Relaxed structures: CoAl6

Films of CoAl6 were cut with (001), (010) or (110) faces. Each has the bulk's composition, and bare surfaces. Indices refer to the conventional cell of the ordered crystal (Immm). On the cubic axes of the simpler crystal in which Al and Co aren't told apart, (001) is of the type {110}, (010) is of the type {100} and (110) is of the type {111}. The in-plane lattice was held at the bulk's, and all atoms relaxed.

The (001) surface of CoAl6 (Immm), 9.8 Å film, relaxed in PBE (VASP):
7
Lattice="3.7644 0 0 0 2.8179 0 0 0 21.2845" pbc="T T F"
Al 0 0 6.533
Al 1.882 1.409 8.005
Al 0 0 9.397
Co 1.882 1.409 10.642
Al 0 0 11.887
Al 1.882 1.409 13.279
Al 0 0 14.751

The (110) surface of CoAl6 (Immm), 11.3 Å film, relaxed in PBE (VASP):
35
Lattice="4.7023 0 0 -2.3511 9.8333 0 0 0 22.0235" pbc="T T F"
Al -0.683 4.181 6.331
Al 1.668 5.652 6.331
Al 1.678 2.564 6.367
Al -0.674 7.27 6.367
Al 4.007 1.255 6.541
Al 1.656 8.578 6.541
Co 1.62 0 6.747
Al 3.364 2.7 8.748
Al 1.034 4.151 8.661
Al -1.317 5.683 8.661
Al 1.012 7.133 8.748
Al 1.003 1.26 8.791
Al -1.349 8.574 8.791
Co 3.347 0 8.856
Co 0.364 0 11.012
Al 2.715 1.254 11.012
Al 0.364 2.7 11.012
Al 2.715 4.164 11.012
Al 0.364 5.669 11.012
Al 2.715 7.133 11.012
Al 0.364 8.58 11.012
Co 2.082 0 13.167
Al -0.275 1.26 13.233
Al 2.076 8.574 13.233
Al 2.066 2.7 13.275
Al -0.285 7.133 13.275
Al -0.307 4.151 13.362
Al 2.044 5.683 13.362
Co 3.809 0 15.277
Al 1.422 1.255 15.483
Al -0.929 8.578 15.483
Al 3.752 2.564 15.656
Al 1.411 4.181 15.693
Al -0.94 5.652 15.693
Al 1.401 7.27 15.656
